Monoclinic Cu4Al3 from first principles

The starting structure is that of Cu (Fm-3m), with 3/7 of the Cu replaced by Al in one ordered arrangement.

The geometry is from PBEsol (GPAW, 550 eV cutoff) under symmetry constraints. Values from the machine-learned potential PET-OMAD-S follow a separate relaxation.

Computing times, on virtual CPUs of a shared server
Method | k-points | One run
PBEsol (GPAW) | 14×14×5 | 3.1 min on 8 CPUs
r2SCAN (VASP) | 14×14×5 | not given
PET-OMAD-S | n/a | under 1 s on 1 CPU
One run is the wall time to compute the 7-atom cell from scratch, at fixed geometry with those k-points, plus any analysis of its bands, orbitals and charges, which differs between methods.

The density of states is a broadened average over interpolated bands, and can be 20% or more from the value at the Fermi level itself.

Formation energy (eV/atom): PBEsol gives −0.160, PET-OMAD-S gives −0.175
Volume per atom (Å³): PBEsol gives 12.88, PET-OMAD-S gives 12.81
Bulk modulus (GPa): PET-OMAD-S gives 119
Density of states at E_F (states/eV per atom): PBEsol gives 0.25

It has no band gap in PBEsol.

At 0 K, PET-OMAD-S finds no imaginary vibration in a supercell of 28 atoms.

{"space_group": "C2/m (No. 12)", "abc_angstrom": [8.481, 2.742, 7.768], "angles": [90, 93.58, 90], "sites": [["Al", "4i", 0.0746, 0, 0.3055], ["Al", "2b", 0, 0.5, 0], ["Cu", "4i", 0.3556, 0, 0.4222], ["Cu", "4i", 0.7847, 0, 0.1422]]}